UAu2 (Cmcm)

UAu2 was modelled from UPt2 (Cmcm) by replacing Pt by Au.

Method
The geometry is from PBEsol (our DFT code, 420 eV cutoff) under symmetry constraints. Values from the hybrid HSE06 (our DFT code) follow a separate relaxation.

Computing times, on virtual CPUs of a shared Intel Xeon server
Method | k-points | One run
PBEsol (our DFT code) | 11×11×7 | 73 s on 6 CPUs
r2SCAN (VASP) | 11×11×7 | not given
HSE06 (our DFT code) | 9×9×6 | 37 min on 16 CPUs
One run is the wall time to compute the 6-atom cell from scratch, at fixed geometry with those k-points, plus any analysis of its bands, orbitals and charges, which differs between methods.

In compounds of U, Np and Pu the orbital moment opposes the spin and is usually the larger, so a spin moment doesn't compare with a measured moment. Several 5f metals to which DFT gives moments, such as δ-Pu and UAl2, really have no magnetic order. Spin-orbit coupling is strong in a 5f shell, and a method leaves it out unless its name or settings say otherwise. Spin-orbit coupling splits 5f bands by about 1 eV, so the gaps, masses and densities of states of a method without it are rough. PBEsol: Without a Hubbard U, the 5f levels lie too near the Fermi level, and PBEsol's volumes for magnetic 5f compounds are typically 4 to 5% below the measured ones. HSE06: A partly filled 5f shell can settle in one of several states, which need not be the lowest, nor the same in every cell. HSE06 tends to make a metal's bands too wide and its moments too large, so a GGA is often nearer to measurement. The density of states is a broadened average over interpolated bands, and can be 20% or more from the value at the Fermi level itself. Bulk UAu2 was computed with parallel spins. At its relaxed geometry under PBEsol, the lower of two antiparallel starts ends within 15 meV per magnetic atom, so the true order is left open.

Structure
The crystal is orthorhombic (Cmcm). Its primitive cell in POSCAR format:
UAu2
1.0
2.2463 -4.8977 0
2.2463 4.8977 0
0 0 5.6883
Au U
4 2
Direct
0 0 0
0 0 0.5
0.3878 0.6122 0.75
0.6122 0.3878 0.25
0.6998 0.3002 0.75
0.3002 0.6998 0.25

Stability
At 0 K, the machine-learned potential SevenNet-0 finds a vibration that is very soft or unstable. In PBEsol it is unstable against its elements.

Properties
Method | Formation energy (eV/atom) | Spin moment per atom (μB) | Volume per atom (Å³) | Density of states at E_F (states/eV per atom)
PBEsol | 0.033 | 0.87 | 20.86 | 2.79
HSE06 | n/a | 1.09 | n/a | 0.47

It has no band gap in PBEsol, and the states at the Fermi level are mainly U f. It has none in HSE06 either. The machine-learned potential SevenNet-0 disagrees on the formation energy, giving −0.114 eV/atom.